Relaxed structures: La2TiZnSb2O2

In La2TiZnSb2O2, every Sb atom was replaced by As or Ta. Each began in the structure of La2TiZnSb2O2, and the atoms and the lattice relaxed within its symmetry.

La2TiZnSb2O2 (P-4m2), relaxed in PBEsol (our DFT code):
{"group": "P-4m2", "cell": {"a": 4.141, "c": 9.679}, "sites": [["La", "2g", 0, 0.5, 0.3799], ["O", "1c", 0.5, 0.5, 0.5], ["O", "1d", 0, 0, 0.5], ["Sb", "2g", 0, 0.5, 0.8174], ["Ti", "1a", 0, 0, 0], ["Zn", "1b", 0.5, 0.5, 0]]}

La2TiZnSb2O2 (P-4m2), relaxed in GAM (VASP):
{"group": "P-4m2", "cell": {"a": 4.222, "c": 10.024}, "sites": [["La", "2g", 0, 0.5, 0.3825], ["O", "1c", 0.5, 0.5, 0.5], ["O", "1d", 0, 0, 0.5], ["Sb", "2g", 0, 0.5, 0.8187], ["Ti", "1a", 0, 0, 0], ["Zn", "1b", 0.5, 0.5, 0]]}

La2TiZnSb2O2 (P-4m2), relaxed in HSE06 (our DFT code):
{"group": "P-4m2", "cell": {"a": 4.185, "c": 9.777}, "sites": [["La", "2g", 0, 0.5, 0.3816], ["O", "1c", 0.5, 0.5, 0.5], ["O", "1d", 0, 0, 0.5], ["Sb", "2g", 0, 0.5, 0.8204], ["Ti", "1a", 0, 0, 0], ["Zn", "1b", 0.5, 0.5, 0]]}

La2TiZnSb2O2 (P-4m2), relaxed in vdW-DF-cx (SIESTA):
{"group": "P-4m2", "cell": {"a": 4.182, "c": 9.622}, "sites": [["La", "2g", 0, 0.5, 0.3784], ["O", "1c", 0.5, 0.5, 0.5], ["O", "1d", 0, 0, 0.5], ["Sb", "2g", 0, 0.5, 0.8144], ["Ti", "1a", 0, 0, 0], ["Zn", "1b", 0.5, 0.5, 0]]}

La2TiZnAs2O2 (P-4m2), relaxed in PBEsol (our DFT code):
{"group": "P-4m2", "cell": {"a": 4.04, "c": 9.112}, "sites": [["As", "2g", 0, 0.5, 0.8293], ["La", "2g", 0, 0.5, 0.3671], ["O", "1c", 0.5, 0.5, 0.5], ["O", "1d", 0, 0, 0.5], ["Ti", "1a", 0, 0, 0], ["Zn", "1b", 0.5, 0.5, 0]]}

La2TiZnAs2O2 (P-4m2), relaxed in GAM (VASP):
{"group": "P-4m2", "cell": {"a": 4.125, "c": 9.352}, "sites": [["As", "2g", 0, 0.5, 0.8295], ["La", "2g", 0, 0.5, 0.3693], ["O", "1c", 0.5, 0.5, 0.5], ["O", "1d", 0, 0, 0.5], ["Ti", "1a", 0, 0, 0], ["Zn", "1b", 0.5, 0.5, 0]]}

La2TiZnAs2O2 (P-4m2), relaxed in HSE06 (our DFT code):
{"group": "P-4m2", "cell": {"a": 4.084, "c": 9.197}, "sites": [["As", "2g", 0, 0.5, 0.8322], ["La", "2g", 0, 0.5, 0.3691], ["O", "1c", 0.5, 0.5, 0.5], ["O", "1d", 0, 0, 0.5], ["Ti", "1a", 0, 0, 0], ["Zn", "1b", 0.5, 0.5, 0]]}

La2TiZnAs2O2 (P-4m2), relaxed in vdW-DF-cx (SIESTA):
{"group": "P-4m2", "cell": {"a": 4.076, "c": 9.092}, "sites": [["As", "2g", 0, 0.5, 0.8262], ["La", "2g", 0, 0.5, 0.3659], ["O", "1c", 0.5, 0.5, 0.5], ["O", "1d", 0, 0, 0.5], ["Ti", "1a", 0, 0, 0], ["Zn", "1b", 0.5, 0.5, 0]]}

La2TiZnTa2O2 (P-4m2), unstable to distortion according to a learned potential, relaxed in PBEsol (our DFT code):
{"group": "P-4m2", "cell": {"a": 3.779, "c": 11.45}, "sites": [["La", "2g", 0, 0.5, 0.3837], ["O", "1c", 0.5, 0.5, 0.5], ["O", "1d", 0, 0, 0.5], ["Ta", "2g", 0, 0.5, 0.8309], ["Ti", "1a", 0, 0, 0], ["Zn", "1b", 0.5, 0.5, 0]]}

La2TiZnTa2O2 (P-4m2), unstable to distortion according to a learned potential, relaxed in GAM (VASP):
{"group": "P-4m2", "cell": {"a": 3.786, "c": 12.015}, "sites": [["La", "2g", 0, 0.5, 0.3864], ["O", "1c", 0.5, 0.5, 0.5], ["O", "1d", 0, 0, 0.5], ["Ta", "2g", 0, 0.5, 0.8268], ["Ti", "1a", 0, 0, 0], ["Zn", "1b", 0.5, 0.5, 0]]}

La2TiZnTa2O2 (P-4m2), unstable to distortion according to a learned potential, relaxed in HSE06 (our DFT code):
{"group": "P-4m2", "cell": {"a": 3.803, "c": 11.829}, "sites": [["La", "2g", 0, 0.5, 0.3879], ["O", "1c", 0.5, 0.5, 0.5], ["O", "1d", 0, 0, 0.5], ["Ta", "2g", 0, 0.5, 0.8315], ["Ti", "1a", 0, 0, 0], ["Zn", "1b", 0.5, 0.5, 0]]}

La2TiZnTa2O2 (P-4m2), unstable to distortion according to a learned potential, relaxed in vdW-DF-cx (SIESTA):
{"group": "P-4m2", "cell": {"a": 3.813, "c": 11.266}, "sites": [["La", "2g", 0, 0.5, 0.3812], ["O", "1c", 0.5, 0.5, 0.5], ["O", "1d", 0, 0, 0.5], ["Ta", "2g", 0, 0.5, 0.8286], ["Ti", "1a", 0, 0, 0], ["Zn", "1b", 0.5, 0.5, 0]]}

La2TiZnAs2O2 (P-4m2), held on the lattice of La2TiZnSb2O2, relaxed in r2SCAN (our DFT code):
{"group": "P-4m2", "cell": {"a": 4.191, "c": 9.822}, "sites": [["As", "2g", 0, 0.5, 0.8408], ["La", "2g", 0, 0.5, 0.3761], ["O", "1c", 0.5, 0.5, 0.5], ["O", "1d", 0, 0, 0.5], ["Ti", "1a", 0, 0, 0], ["Zn", "1b", 0.5, 0.5, 0]]}

La2TiZnAs2O2 (P-4m2), held on the lattice of La2TiZnSb2O2, relaxed in PBEsol (our DFT code):
{"group": "P-4m2", "cell": {"a": 4.141, "c": 9.679}, "sites": [["As", "2g", 0, 0.5, 0.8376], ["La", "2g", 0, 0.5, 0.3749], ["O", "1c", 0.5, 0.5, 0.5], ["O", "1d", 0, 0, 0.5], ["Ti", "1a", 0, 0, 0], ["Zn", "1b", 0.5, 0.5, 0]]}

La2TiZnAs2O2 (P-4m2), held on the lattice of La2TiZnSb2O2, relaxed in GAM (VASP):
{"group": "P-4m2", "cell": {"a": 4.223, "c": 10.02}, "sites": [["As", "2g", 0, 0.5, 0.8409], ["La", "2g", 0, 0.5, 0.3786], ["O", "1c", 0.5, 0.5, 0.5], ["O", "1d", 0, 0, 0.5], ["Ti", "1a", 0, 0, 0], ["Zn", "1b", 0.5, 0.5, 0]]}

La2TiZnAs2O2 (P-4m2), held on the lattice of La2TiZnSb2O2, relaxed in HSE06 (our DFT code):
{"group": "P-4m2", "cell": {"a": 4.185, "c": 9.778}, "sites": [["As", "2g", 0, 0.5, 0.8405], ["La", "2g", 0, 0.5, 0.3764], ["O", "1c", 0.5, 0.5, 0.5], ["O", "1d", 0, 0, 0.5], ["Ti", "1a", 0, 0, 0], ["Zn", "1b", 0.5, 0.5, 0]]}

La2TiZnAs2O2 (P-4m2), held on the lattice of La2TiZnSb2O2, relaxed in vdW-DF-cx (SIESTA):
{"group": "P-4m2", "cell": {"a": 4.182, "c": 9.62}, "sites": [["As", "2g", 0, 0.5, 0.8335], ["La", "2g", 0, 0.5, 0.3732], ["O", "1c", 0.5, 0.5, 0.5], ["O", "1d", 0, 0, 0.5], ["Ti", "1a", 0, 0, 0], ["Zn", "1b", 0.5, 0.5, 0]]}
